ZrTi3Si2 (P6/mmm)

This crystal was derived from ZrCo3Si2 (P6/mmm) by replacing Co by Ni, then replacing Ni by Ti.

r2SCAN: meta-GGA DFT (our DFT code), gave the structure
HSE06: hybrid DFT (our DFT code), relaxed for itself
PBEsol: plane-wave DFT (our DFT code), relaxed for itself
SevenNet-0: machine-learned potential, relaxed for itself

Computing times, on virtual CPUs of a shared AMD EPYC server
Method | k-points | One run
r2SCAN (our DFT code) | 9×9×11 | 33 s on 1 CPU
PBEsol (our DFT code) | 9×9×11 | 23 s on 1 CPU
r2SCAN+SOC (VASP) | 9×9×11 | not given
MS-PBEl (VASP) | 9×9×11 | not given
r2SCAN+rVV10 (our DFT code) | 9×9×11 | 88 s on 1 CPU
HSE03 (our DFT code) | 7×7×9 | 34 s on 4 CPUs
HSE06 (our DFT code) | 7×7×9 | 37 s on 4 CPUs
RPA@PBEsol (VASP) | n/a | not given
SevenNet-0 | n/a | under 1 s on 1 CPU
PBEsol+DMFT (w2dynamics) | 12×10×10 | not given
One run is the wall time to compute the 6-atom cell from scratch, at fixed geometry with those k-points, plus any analysis of its bands, orbitals and charges, which differs between methods. The RPA's time for a cell covers about twenty starts of its program, on the primitive cell and several k-meshes, which count as one run. DMFT's k-points and times are for primitive cells, which can have fewer atoms, and one run covers its bands and all the iterations of its loop.

A machine-learned potential finds that this structure, once disturbed, distorts and gains at least 92 meV per atom. HSE06 tends to make a metal's bands too wide and its moments too large, so a GGA is often nearer to measurement. The density of states is a broadened average over interpolated bands, and can be 20% or more from the value at the Fermi level itself.

data_ZrTi3Si2
_symmetry_space_group_name_H-M 'P6/mmm'
_symmetry_Int_Tables_number 191
_cell_length_a 5.444
_cell_length_b 5.444
_cell_length_c 4.091
_cell_angle_alpha 90
_cell_angle_beta 90
_cell_angle_gamma 120
loop_
_atom_site_label
_atom_site_fract_x
_atom_site_fract_y
_atom_site_fract_z
Si1 0.3333 0.6667 0
Ti1 0 0.5 0.5
Zr1 0 0 0

Property | r2SCAN | HSE06 | PBEsol | SevenNet-0
Formation energy (eV/atom) | −0.421 | −0.428 | −0.451 | −0.520
Volume per atom (Å³) | 17.50 | 17.45 | 16.93 | 17.09
Bulk modulus (GPa) | n/a | n/a | 127 | 130
Density of states at E_F (states/eV per atom) | 1.37 | 1.01 | 1.41 | n/a
Shear modulus (GPa) | n/a | n/a | 53 | 61
Debye temperature from elasticity (K) | n/a | n/a | 431 | 463
Highest phonon at Γ (cm⁻¹) | 462 | 469 | 448 | 462

It has no band gap in r2SCAN, and the states at the Fermi level are mainly Ti d. It has none in HSE03 or HSE06 either. Dynamical mean-field theory (PBEsol+DMFT in w2dynamics; U = 3.7 eV and J = 0.57 eV on Ti d) describes the paramagnet at 600 K. Such results depend on U and J. The paramagnet is a Fermi liquid. It has a mass enhancement of 1.2 and no large unscreened d moment.

At 0 K, r2SCAN finds it unstable, with imaginary vibration at the zone centre (down to 159i cm⁻¹). The RPA's numerical error is about 5 meV per atom in a crystal with a clear gap and 15 in one without, or at times three times that, so it doesn't resolve smaller differences. In RPA@PBEsol (VASP), at the r2SCAN geometry and so with some strain energy, this crystal's formation energy from the elements is −0.386 eV/atom.